Relaxed structures: KGa3

One point defect at a time was put into KGa3: K vacancy (19-fold site); K vacancy (16-fold site); Ga vacancy (4-fold site). The perfect cell has 24 atoms. Its lattice was held, and the atoms relaxed.

KGa3 (F222), relaxed in PBEsol (VASP):
{"group": "F222", "cell": {"a": 8.812, "b": 8.813, "c": 14.618}, "sites": [["Ga", "4a", 0, 0, 0], ["Ga", "16k", 0.1028, 0.1032, 0.2791], ["Ga", "16k", 0.1527, 0.1525, 0.1072], ["K", "4b", 0, 0, 0.5], ["K", "8h", 0.25, 0.25, 0.6265]]}

KGa3 (F222), relaxed in LDA (GPAW):
{"group": "F222", "cell": {"a": 8.718, "b": 8.719, "c": 14.45}, "sites": [["Ga", "4a", 0, 0, 0], ["Ga", "16k", 0.1024, 0.1028, 0.2798], ["Ga", "16k", 0.1522, 0.1523, 0.107], ["K", "4b", 0, 0, 0.5], ["K", "8h", 0.25, 0.25, 0.6259]]}

A neutral K vacancy (19-fold site) in KGa3 (F222), 24-atom cell, relaxed in PBEsol (VASP):
23
Lattice="3.1159 3.1159 -7.3088 3.1159 3.1159 7.3088 6.2307 -6.2307 0" pbc="T T T"
Ga 6.246 -1.285 -4.098
Ga 6.23 1.294 -4.073
Ga 8.059 -3.142 -3.194
Ga 4.41 3.074 -3.148
K 9.347 0.001 -2.525
K 3.116 0 -1.781
Ga 6.233 -4.353 -1.603
Ga 6.229 -1.877 -1.603
Ga 6.252 1.88 -1.539
Ga 6.211 4.353 -1.539
Ga 6.221 -6.196 0.02
Ga 6.241 -0.034 0.02
K 3.517 -3.204 0.125
K 8.945 -3.027 0.125
Ga 1.875 0.021 1.625
Ga 4.357 -0.021 1.625
Ga 8.111 0.011 1.605
Ga 10.583 -0.009 1.605
K 6.232 3.116 1.785
Ga 9.332 -1.829 3.211
Ga 3.117 1.822 3.236
Ga 7.519 0.027 4.115
Ga 4.937 0.042 4.16

A neutral K vacancy (19-fold site) in KGa3 (F222), 24-atom cell, relaxed in LDA (GPAW):
23
Lattice="3.0825 3.0825 -7.225 3.0825 3.0825 7.225 6.1645 -6.1645 0" pbc="T T T"
Ga 6.179 -1.266 -4.06
Ga 6.162 1.275 -4.033
Ga 7.979 -3.108 -3.15
Ga 4.358 3.043 -3.104
K 9.247 0 -2.488
K 3.082 0 -1.753
Ga 6.167 -4.31 -1.583
Ga 6.162 -1.854 -1.583
Ga 6.185 1.856 -1.517
Ga 6.145 4.31 -1.517
Ga 6.157 -6.13 0.02
Ga 6.172 -0.034 0.02
K 3.492 -3.168 0.125
K 8.838 -2.996 0.125
Ga 1.853 0.018 1.603
Ga 4.312 -0.018 1.603
Ga 8.022 0.013 1.582
Ga 10.473 -0.012 1.582
K 6.165 3.083 1.754
Ga 9.233 -1.816 3.165
Ga 3.086 1.808 3.192
Ga 4.889 0.04 4.121
Ga 7.432 0.026 4.074

A neutral K vacancy (16-fold site) in KGa3 (F222), 24-atom cell, relaxed in PBEsol (VASP):
{"group": "C222", "cell": {"a": 8.813, "b": 14.618, "c": 8.812}, "sites": [["Ga", "2a", 0, 0, 0], ["Ga", "2c", 0, 0.5, 0.5], ["Ga", "8l", 0.1021, 0.2802, 0.103], ["Ga", "8l", 0.1032, 0.2173, 0.3956], ["Ga", "8l", 0.1493, 0.3904, 0.3475], ["Ga", "8l", 0.1534, 0.1086, 0.1494], ["K", "2b", 0, 0.5, 0], ["K", "8l", 0.2279, 0.1154, 0.7286]]}

A neutral K vacancy (16-fold site) in KGa3 (F222), 24-atom cell, relaxed in LDA (GPAW):
{"group": "C222", "cell": {"a": 8.719, "b": 14.45, "c": 8.718}, "sites": [["Ga", "2a", 0, 0, 0], ["Ga", "2c", 0, 0.5, 0.5], ["Ga", "8l", 0.1016, 0.2808, 0.1026], ["Ga", "8l", 0.1029, 0.2167, 0.3961], ["Ga", "8l", 0.1488, 0.3905, 0.3479], ["Ga", "8l", 0.1533, 0.1084, 0.149], ["K", "2b", 0, 0.5, 0], ["K", "8l", 0.2273, 0.1147, 0.7281]]}

A neutral Ga vacancy (4-fold site) in KGa3 (F222), 24-atom cell, relaxed in PBEsol (VASP):
{"group": "C222", "cell": {"a": 8.813, "b": 14.618, "c": 8.812}, "sites": [["Ga", "2c", 0, 0.5, 0.5], ["Ga", "8l", 0.1013, 0.2184, 0.3875], ["Ga", "8l", 0.1077, 0.2772, 0.1014], ["Ga", "8l", 0.1157, 0.0855, 0.1152], ["Ga", "8l", 0.1679, 0.3957, 0.3319], ["K", "2b", 0, 0.5, 0], ["K", "2d", 0, 0, 0.5], ["K", "8l", 0.2335, 0.3689, 0.737]]}

A neutral Ga vacancy (4-fold site) in KGa3 (F222), 24-atom cell, relaxed in LDA (GPAW):
{"group": "C222", "cell": {"a": 8.719, "b": 14.45, "c": 8.718}, "sites": [["Ga", "2c", 0, 0.5, 0.5], ["Ga", "8l", 0.1007, 0.218, 0.3877], ["Ga", "8l", 0.1074, 0.2775, 0.101], ["Ga", "8l", 0.1154, 0.0843, 0.1139], ["Ga", "8l", 0.1683, 0.3962, 0.3314], ["K", "2b", 0, 0.5, 0], ["K", "2d", 0, 0, 0.5], ["K", "8l", 0.2327, 0.3688, 0.7362]]}
